Crystal record: PtAgIr6 (P4/mmm)

This crystal was derived from PtAgCu6 (P4/mmm) by replacing Cu by Ir.

How was it computed?
The geometry is from r2SCAN (our DFT code, 500 eV cutoff) under symmetry constraints. Values from the hybrid HSE06 (our DFT code), PBEsol (our DFT code) and the machine-learned potential SevenNet-0 follow a separate relaxation.

Computing times, on virtual CPUs of a shared AMD EPYC server
Method | k-points | One run
r2SCAN (our DFT code) | 9×9×5 | 54 s on 1 CPU
r2SCAN (VASP) | 9×9×5 | not given
PBEsol (our DFT code) | 9×9×5 | 62 s on 1 CPU
r2SCAN+SOC (our DFT code) | 9×9×5 | 45 s on 2 CPUs
HSE06 (our DFT code) | 7×7×4 | 51 s on 4 CPUs
SevenNet-0 | n/a | under 1 s on 1 CPU
One run is the wall time to compute the 8-atom cell from scratch, at fixed geometry with those k-points, plus any analysis of its bands, orbitals and charges, which differs between methods.

HSE06 tends to make a metal's bands too wide and its moments too large, so a GGA is often nearer to measurement. The density of states is a broadened average over interpolated bands, and can be 20% or more from the value at the Fermi level itself.

What does the calculation predict?
Property | r2SCAN | HSE06 | PBEsol | SevenNet-0
Formation energy (eV/atom) | 0.303 | 0.347 | 0.288 | 0.217
Volume per atom (Å³) | 14.65 | 14.45 | 14.45 | 14.99
Bulk modulus (GPa) | n/a | n/a | 327 | 313
Density of states at E_F (states/eV per atom) | 1.44 | 1.03 | 1.49 | n/a
Shear modulus (GPa) | n/a | n/a | 142 | 70
Debye temperature from elasticity (K) | n/a | n/a | 356 | 254
Highest phonon at Γ (cm⁻¹) | n/a | n/a | 210 | 158

It has no band gap in r2SCAN, and the states at the Fermi level are mainly Ir d. It has none in HSE06 either.

What is known of its stability?
At 0 K, PBEsol finds no imaginary vibration at the zone centre. In r2SCAN it is unstable against its elements.

Where are the atoms?
data_PtAgIr6
_symmetry_space_group_name_H-M 'P4/mmm'
_symmetry_Int_Tables_number 123
_cell_length_a 3.891
_cell_length_b 3.891
_cell_length_c 7.738
_cell_angle_alpha 90
_cell_angle_beta 90
_cell_angle_gamma 90
loop_
_atom_site_label
_atom_site_fract_x
_atom_site_fract_y
_atom_site_fract_z
Ir1 0.5 0.5 0
Ir2 0.5 0.5 0.5
Ir3 0 0.5 0.245
Ag1 0 0 0.5
Pt1 0 0 0